Relaxed structures: BeZnS2

In BeZnS2, one Zn atom in 8 was replaced by B, Cu or Ga. All runs used one cell of 32 atoms, in which the atoms and the lattice relaxed.

B substituting for Zn in BeZnS2 (I-42d), 1 in 8, spin-polarized, relaxed in r2SCAN (VASP):
{"group": "I-4", "cell": {"a": 7.248, "c": 19.906}, "sites": [["B", "2b", 0, 0, 0.5], ["Be", "4e", 0, 0, 0.2459], ["Be", "4f", 0, 0.5, 0.5015], ["Be", "8g", 0.2422, 0.7556, 0.6221], ["S", "8g", 0.0147, 0.2397, 0.4465], ["S", "8g", 0.0168, 0.7702, 0.6888], ["S", "8g", 0.0175, 0.7606, 0.1832], ["S", "8g", 0.0175, 0.2678, 0.9373], ["Zn", "2a", 0, 0, 0], ["Zn", "2c", 0, 0.5, 0.25], ["Zn", "2d", 0, 0.5, 0.75], ["Zn", "8g", 0.2446, 0.2451, 0.6225]]}

B substituting for Zn in BeZnS2 (I-42d), 1 in 8, spin-polarized, relaxed in PBEsol (VASP):
{"group": "I-4", "cell": {"a": 7.205, "c": 19.746}, "sites": [["B", "2b", 0, 0, 0.5], ["Be", "4e", 0, 0, 0.2453], ["Be", "4f", 0, 0.5, 0.5013], ["Be", "8g", 0.2415, 0.7563, 0.622], ["S", "8g", 0.0152, 0.2384, 0.4468], ["S", "8g", 0.017, 0.771, 0.6891], ["S", "8g", 0.0179, 0.2684, 0.9373], ["S", "8g", 0.0182, 0.7605, 0.1828], ["Zn", "2a", 0, 0, 0], ["Zn", "2c", 0, 0.5, 0.25], ["Zn", "2d", 0, 0.5, 0.75], ["Zn", "8g", 0.2446, 0.2448, 0.6225]]}

Cu substituting for Zn in BeZnS2 (I-42d), 1 in 8, spin-polarized, relaxed in r2SCAN (VASP):
{"group": "I-4", "cell": {"a": 7.267, "c": 20.269}, "sites": [["Be", "4e", 0, 0, 0.2498], ["Be", "4f", 0, 0.5, 0.501], ["Be", "8g", 0.249, 0.2499, 0.3754], ["Cu", "2b", 0, 0, 0.5], ["S", "8g", 0.0165, 0.2664, 0.9372], ["S", "8g", 0.0166, 0.7663, 0.1872], ["S", "8g", 0.017, 0.7673, 0.6875], ["S", "8g", 0.0171, 0.2651, 0.4388], ["Zn", "2a", 0, 0, 0], ["Zn", "2c", 0, 0.5, 0.25], ["Zn", "2d", 0, 0.5, 0.75], ["Zn", "8g", 0.2475, 0.7506, 0.3756]]}

Cu substituting for Zn in BeZnS2 (I-42d), 1 in 8, spin-polarized, relaxed in PBEsol (VASP):
{"group": "I-4", "cell": {"a": 7.216, "c": 20.159}, "sites": [["Be", "4e", 0, 0, 0.2497], ["Be", "4f", 0, 0.5, 0.5004], ["Be", "8g", 0.2481, 0.2498, 0.3756], ["Cu", "2b", 0, 0, 0.5], ["S", "8g", 0.017, 0.7667, 0.1871], ["S", "8g", 0.0172, 0.2643, 0.4388], ["S", "8g", 0.0173, 0.267, 0.9373], ["S", "8g", 0.0175, 0.7677, 0.6875], ["Zn", "2a", 0, 0, 0], ["Zn", "2c", 0, 0.5, 0.25], ["Zn", "2d", 0, 0.5, 0.75], ["Zn", "8g", 0.2479, 0.7507, 0.3757]]}

Ga substituting for Zn in BeZnS2 (I-42d), 1 in 8, spin-polarized, relaxed in r2SCAN (VASP):
{"group": "I-4", "cell": {"a": 7.335, "c": 20.26}, "sites": [["Be", "4e", 0, 0, 0.2516], ["Be", "4f", 0, 0.5, 0.0001], ["Be", "8g", 0.2469, 0.752, 0.1259], ["Ga", "2b", 0, 0, 0.5], ["S", "8g", 0.0164, 0.7693, 0.189], ["S", "8g", 0.0168, 0.2797, 0.4344], ["S", "8g", 0.0171, 0.7659, 0.6867], ["S", "8g", 0.0172, 0.2664, 0.9376], ["Zn", "2a", 0, 0, 0], ["Zn", "2c", 0, 0.5, 0.25], ["Zn", "2d", 0, 0.5, 0.75], ["Zn", "8g", 0.2476, 0.7519, 0.8743]]}

Ga substituting for Zn in BeZnS2 (I-42d), 1 in 8, spin-polarized, relaxed in PBEsol (VASP):
{"group": "I-4", "cell": {"a": 7.289, "c": 20.133}, "sites": [["Be", "4e", 0, 0, 0.2517], ["Be", "4f", 0, 0.5, 0.5003], ["Be", "8g", 0.2468, 0.7518, 0.1259], ["Ga", "2b", 0, 0, 0.5], ["S", "8g", 0.0167, 0.7697, 0.189], ["S", "8g", 0.0169, 0.2804, 0.4344], ["S", "8g", 0.0176, 0.7662, 0.6867], ["S", "8g", 0.0177, 0.2667, 0.9375], ["Zn", "2a", 0, 0, 0], ["Zn", "2c", 0, 0.5, 0.25], ["Zn", "2d", 0, 0.5, 0.75], ["Zn", "8g", 0.2473, 0.7518, 0.8742]]}
